Trigonal Pt4Te5S3 from first principles

Pt4Te5S3 was derived from PtS2 (P-3m1) by replacing 62.5% of the S by Te in an ordered pattern.

How was it computed?
Structure relaxed by r2SCAN+D3(BJ) in our DFT code. Also run on that structure: LDA (GPAW). Relaxed separately: rVV10 (VASP).

Computing times, on virtual CPUs of a shared Intel Xeon (Granite Rapids) server
Method | k-points | One run
r2SCAN+D3(BJ) (our DFT code) | 7×5×5 | 4.6 min on 1 CPU
r2SCAN+D3(BJ) (VASP) | 7×5×5 | not given
rVV10 (VASP) | 7×5×5 | not given
LDA (GPAW) | 7×5×5 | not given
r2SCAN+D3(BJ)-ATM+SOC (our DFT code) | 7×5×5 | 6.8 min on 4 CPUs
HSE06 (VASP) | 4×3×3 | not given
One run is the wall time to compute the 12-atom cell from scratch, at fixed geometry with those k-points, plus any analysis of its bands, orbitals and charges, which differs between methods.

The formation energy's elemental references include the S8 molecule. The density of states is a broadened average over interpolated bands, and can be 20% or more from the value at the Fermi level itself.

Where are the atoms?
data_Pt4Te5S3
_symmetry_space_group_name_H-M 'P3m1'
_symmetry_Int_Tables_number 156
_cell_length_a 7.735
_cell_length_b 7.735
_cell_length_c 5.153
_cell_angle_alpha 90
_cell_angle_beta 90
_cell_angle_gamma 120
loop_
_atom_site_label
_atom_site_fract_x
_atom_site_fract_y
_atom_site_fract_z
Te1 0 0 0.7151
S1 0.0068 0.5034 0.7641
Te2 0.3361 0.168 0.2504
Te3 0.3333 0.6667 0.2914
Pt1 0.1713 0.3425 0.9914
Pt2 0.6667 0.3333 0.9756

What does the calculation predict?
Property | r2SCAN+D3(BJ) | rVV10 | LDA
Formation energy (eV/atom) | −0.410 | −0.351 | n/a
Volume per atom (Å³) | 22.25 | 23.71 | n/a
Density of states within 0.4 eV of E_F (states/eV per atom) | 0.29 | 0.36 | 0.34

It has no band gap in r2SCAN+D3(BJ), and the states at the Fermi level are mainly Te p and Pt d.

What is known of its stability?
Its r2SCAN+D3(BJ) energy of mixing from PtS2 and PtTe2 in the P-3m1 structure is +54 meV/atom.